Eu5NiPb3 (P63/mcm)

The starting structure is that of La5NiPb3 (P63/mcm), with La replaced by Eu.

VASP relaxed the atoms and the lattice in PBE+U, with PBE PAW potentials (Ni_pv, Eu, Pb_d), a 520 eV cutoff, Gaussian smearing of 0.1 eV, U = 6 eV on Eu f and 3×3×4 k-points along the computed cell's own vectors. The spins are collinear and spin–orbit coupling is left out, so no moment has an orbital part. An atom's moment is the part within a sphere round it, so the atoms' moments needn't add up to the cell's.

Computing times, on virtual CPUs of a shared Intel Xeon server
Method | k-points | Work | Runs | Total CPU time
PBE+U (VASP) | 3×3×4 | 1 cell of 18 atoms, relaxed | 6 | 100 h
A total includes any relaxation, mostly from another method's geometry, and further runs for band edges, spin states, other properties or references, whose cells and meshes can differ.

A machine-learned potential finds that the relaxed structure, once disturbed, distorts and gains about 9 meV per atom or more. The PBE+U formation energy is against the pure elements, each relaxed by the same method, and has no fitted corrections. In a test on known compounds, such values lay typically 0.05 eV per atom from measured enthalpies, and over 0.18 in one case of ten. It doesn't show whether the crystal is stable against other compounds.

The crystal is hexagonal (P63/mcm). Its 18-atom cell in extended XYZ format, in Å:
18
Lattice="10.0263 0 0 -5.0132 8.6831 0 0 0 6.9149" pbc="T T T"
Ni 0 0 3.457
Ni 0 0 0
Eu -3.818 6.612 5.186
Eu 2.391 0 1.729
Eu 3.818 6.612 1.729
Eu 1.195 2.071 5.186
Eu 7.635 0 5.186
Eu -1.195 2.071 1.729
Eu 5.013 2.894 3.457
Eu 0 5.789 0
Eu 0 5.789 3.457
Eu 5.013 2.894 0
Pb -2.074 3.592 5.186
Pb 5.879 0 1.729
Pb 2.074 3.592 1.729
Pb 2.939 5.091 5.186
Pb 4.148 0 5.186
Pb -2.939 5.091 1.729

Spin moments in μB, in the same order of atoms:
PBE+U: −0.31 −0.31 6.76 6.76 6.76 6.76 6.76 6.76 6.75 6.75 6.75 6.75 −0.01 −0.01 −0.01 −0.01 −0.01 −0.01

Property | Method and value
Net spin moment of the 18-atom cell | PBE+U gives 70.94 μB
Formation energy | PBE+U gives −0.372 eV/atom
Volume | PBE+U gives 33.44 Å³ per atom

In PBE+U the state given has antiparallel spins that don't cancel, and no gap or one of under 0.1 eV. Its spins started with sizes of 1.5 μB on Ni and 7 μB on Eu. The crystal was first relaxed from a start with the spin of Eu opposed to those of the 3d metals, and one other pattern of signs was then tried at that geometry. That ended with much the same moments as the first. An order that wasn't tried may lie lower. The relaxation kept the symmetry of the atoms and their starting spins. Any distortions of under 0.02 Å were then averaged out.